Relaxed structures: HfTaO4

A uniaxial stress strained HfTaO4 along [0001]. Positive strain is tensile. Indices refer to the conventional cell of the ordered crystal (R-3m). On the cubic axes of the simpler crystal in which Ta and Hf aren't told apart, [0001] is of the type <111>. The atoms and the rest of the lattice relaxed, so that the only stress is the imposed one.

HfTaO4 (R-3m), -0.5% uniaxial strain along [0001], relaxed in PBE (VASP):
{"group": "R-3m", "cell": {"a": 3.555, "c": 17.557}, "sites": [["Hf", "3a", 0, 0, 0], ["O", "6c", 0, 0, 0.1257], ["O", "6c", 0, 0, 0.3762], ["Ta", "3b", 0, 0, 0.5]]}

HfTaO4 (R-3m), -1% uniaxial strain along [0001], relaxed in PBE (VASP):
{"group": "R-3m", "cell": {"a": 3.562, "c": 17.468}, "sites": [["Hf", "3a", 0, 0, 0], ["O", "6c", 0, 0, 0.126], ["O", "6c", 0, 0, 0.376], ["Ta", "3b", 0, 0, 0.5]]}

HfTaO4 (R-3m), -1.5% uniaxial strain along [0001], relaxed in PBE (VASP):
{"group": "R-3m", "cell": {"a": 3.57, "c": 17.38}, "sites": [["Hf", "3a", 0, 0, 0], ["O", "6c", 0, 0, 0.1263], ["O", "6c", 0, 0, 0.3759], ["Ta", "3b", 0, 0, 0.5]]}

HfTaO4 (R-3m), -1.5% uniaxial strain along [0001], other dimensions held, relaxed in PBE (VASP):
{"group": "R-3m", "cell": {"a": 3.548, "c": 17.38}, "sites": [["Hf", "3a", 0, 0, 0], ["O", "6c", 0, 0, 0.1261], ["O", "6c", 0, 0, 0.376], ["Ta", "3b", 0, 0, 0.5]]}
